Relaxed structures: BiCrF6

In BiCrF6, every Cr atom was replaced by V or Mn. Each began in the structure of BiCrF6, and the atoms and the lattice relaxed within its symmetry.

BiCrF6 (R-3), spin-polarized, relaxed in HSE06 (VASP) (doubtful: two programs disagree under PBEsol):
{"group": "R-3", "cell": {"a": 5.622, "c": 14.47}, "sites": [["Bi", "3a", 0, 0, 0], ["Cr", "3b", 0, 0, 0.5], ["F", "18f", 0.0313, 0.4224, 0.2432]]}

BiCrF6 (R-3), spin-polarized, relaxed in PBEsol (ABINIT) (doubtful: two programs disagree under PBEsol):
{"group": "R-3", "cell": {"a": 5.387, "c": 14.467}, "sites": [["Bi", "3a", 0, 0, 0], ["Cr", "3b", 0, 0, 0.5], ["F", "18f", 0.0201, 0.2972, 0.5764]]}

BiCrF6 (R-3), spin-polarized, relaxed in r2SCAN (VASP) (doubtful: two programs disagree under PBEsol):
{"group": "R-3", "cell": {"a": 5.222, "c": 14.664}, "sites": [["Bi", "3a", 0, 0, 0], ["Cr", "3b", 0, 0, 0.5], ["F", "18f", 0.0029, 0.7045, 0.4236]]}

BiCrF6 (R-3), spin-polarized, relaxed in WC (SIESTA) (doubtful: it relaxed to a cell whose proportions differ from the given one's by over 8%):
{"group": "R-3", "cell": {"a": 5.208, "c": 14.58}, "sites": [["Bi", "3a", 0, 0, 0], ["Cr", "3b", 0, 0, 0.5], ["F", "18f", 0.0117, 0.7093, 0.4238]]}

BiVF6 (R-3), spin-polarized, relaxed in PBEsol (ABINIT) (doubtful: two programs disagree under PBEsol):
{"group": "R-3", "cell": {"a": 5.491, "c": 14.561}, "sites": [["Bi", "3a", 0, 0, 0], ["F", "18f", 0.0323, 0.3005, 0.5769], ["V", "3b", 0, 0, 0.5]]}

BiVF6 (R-3), spin-polarized, relaxed in WC (SIESTA) (doubtful: it relaxed to a cell whose proportions differ from the given one's by over 8%):
{"group": "R-3", "cell": {"a": 5.261, "c": 14.774}, "sites": [["Bi", "3a", 0, 0, 0], ["F", "18f", 0.0054, 0.2995, 0.4232], ["V", "3b", 0, 0, 0.5]]}

BiVF6 (R-3), held on the lattice of BiCrF6, spin-polarized, relaxed in HSE06 (VASP) (doubtful: two programs disagree under PBEsol):
{"group": "R-3", "cell": {"a": 5.626, "c": 14.464}, "sites": [["Bi", "3a", 0, 0, 0], ["F", "18f", 0.0302, 0.4125, 0.2442], ["V", "3b", 0, 0, 0.5]]}

BiVF6 (R-3), held on the lattice of BiCrF6, spin-polarized, relaxed in PBEsol (ABINIT) (doubtful: two programs disagree under PBEsol):
{"group": "R-3", "cell": {"a": 5.391, "c": 14.463}, "sites": [["Bi", "3a", 0, 0, 0], ["F", "18f", 0.0149, 0.298, 0.5772], ["V", "3b", 0, 0, 0.5]]}

BiVF6 (R-3), held on the lattice of BiCrF6, spin-polarized, relaxed in r2SCAN (VASP) (doubtful: two programs disagree under PBEsol):
{"group": "R-3", "cell": {"a": 5.221, "c": 14.665}, "sites": [["Bi", "3a", 0, 0, 0], ["F", "18f", 0.0087, 0.7033, 0.4225], ["V", "3b", 0, 0, 0.5]]}

BiVF6 (R-3), held on the lattice of BiCrF6, spin-polarized, relaxed in WC (SIESTA) (doubtful: it relaxed to a cell whose proportions differ from the given one's by over 8%):
{"group": "R-3", "cell": {"a": 5.209, "c": 14.575}, "sites": [["Bi", "3a", 0, 0, 0], ["F", "18f", 0.0159, 0.3077, 0.4228], ["V", "3b", 0, 0, 0.5]]}
